Relaxed structures: Co2NiSi6

Films of Co2NiSi6 with (100) faces were cut to different thicknesses. Each has the bulk's composition, and bare surfaces. Indices refer to the conventional cell of the ordered crystal (I4/mmm). On the cubic axes of the simpler crystal in which Co and Ni aren't told apart, (100) is of the type {110}. The in-plane lattice was held at the bulk's, and all atoms relaxed.

The (100) surface of Co2NiSi6 (I4/mmm), 5.6 Å film, relaxed in r2SCAN (VASP):
27
Lattice="15.9807 0 0 0 3.7648 0 0 0 16.7647" pbc="T T F"
Si 1.353 0 6.504
Si 3.988 0 6.546
Si 6.654 0 6.515
Si 9.327 0 6.515
Si 11.993 0 6.546
Si 14.627 0 6.504
Ni 0 1.882 6.516
Co 5.329 1.882 6.515
Co 10.652 1.882 6.515
Co 2.652 0 8.382
Ni 7.99 0 8.382
Co 13.328 0 8.382
Si 1.35 1.882 8.382
Si 4.001 1.882 8.382
Si 6.614 1.882 8.382
Si 9.367 1.882 8.382
Si 11.98 1.882 8.382
Si 14.63 1.882 8.382
Si 3.988 0 10.219
Si 6.654 0 10.249
Si 9.327 0 10.249
Si 11.993 0 10.219
Ni 0 1.882 10.249
Co 5.329 1.882 10.249
Co 10.652 1.882 10.249
Si 1.353 0 10.261
Si 14.627 0 10.261
